Crystal record: Ba4As (Pm-3m)

The starting structure is a calculated one from the Alexandria database (agm006185365).

Structure relaxed by r2SCAN in our DFT code. Relaxed separately: the hybrid HSE06 (our DFT code).

Computing times, on virtual CPUs of a shared AMD EPYC server
Method | k-points | One run
r2SCAN (our DFT code) | 6×6×6 | 28 s on 1 CPU
LAK (VASP) | 6×6×6 | not given
HSE06 (our DFT code) | 5×5×5 | 31 s on 4 CPUs
HISS+SOC (our DFT code) | 5×5×5 | 2.1 min on 12 CPUs
One run is the wall time to compute the 5-atom cell from scratch, at fixed geometry with those k-points, plus any analysis of its bands, orbitals and charges, which differs between methods.

The plasma energy is the unscreened one, from the bands' slopes on the Fermi surface, which was sampled on a fine grid of its own, and not on the k-mesh. It is not the plasmon's energy, which is shifted by transitions between bands. Among metals that have been measured, Drude fits to optical data mostly come within 10% of such values for simple and noble metals. They are up to about 40% lower for transition metals and their compounds, and lower still for strongly correlated ones. The product ρλ of resistivity and mean free path follows from the Fermi surface alone, which was sampled on a fine grid of its own, and not on the k-mesh. It assumes one mean free path λ for all electrons, and gives neither ρ nor λ by itself. The smaller it is, the less resistivity a thin film's or wire's surfaces add. As a guide to real films it is rough: among metals that have been measured, fits to resistivity against thickness match it for some, and are larger for most, at times tenfold. HSE06 tends to make a metal's bands too wide and its moments too large, so a GGA is often nearer to measurement.

The crystal is cubic (Pm-3m). Its primitive cell in extended XYZ format, in Å:
5
Lattice="6.5643 0 0 0 6.5643 0 0 0 6.5643" pbc="T T T"
As 3.282 3.282 3.282
Ba 0 0 0
Ba 0 3.282 3.282
Ba 3.282 0 3.282
Ba 3.282 3.282 0

At 0 K, PBEsol in our DFT code finds an imaginary vibration in a supercell of 40 atoms, which may only come from too few k-points, though HSE06 finds no imaginary vibration at the zone centre.

Property | r2SCAN | HSE06
Formation energy (eV/atom) | −0.581 | −0.552
Volume per atom (Å³) | 56.57 | 57.11
Drude plasma energy (mean over directions), in eV | 2.08 | n/a
Resistivity times mean free path, ρλ (mean over directions), in 10⁻¹⁶ Ω m² | 33.4 | n/a

It has no band gap in r2SCAN, and the states at the Fermi level are mainly Ba d and Ba s. It has none in HSE06 or HISS+SOC either. Local-orbital WC in the program SIESTA disagrees on the volume per atom, giving 50.60 Å³. LDA in the program Quantum ESPRESSO disagrees on the volume per atom, giving 51.03 Å³.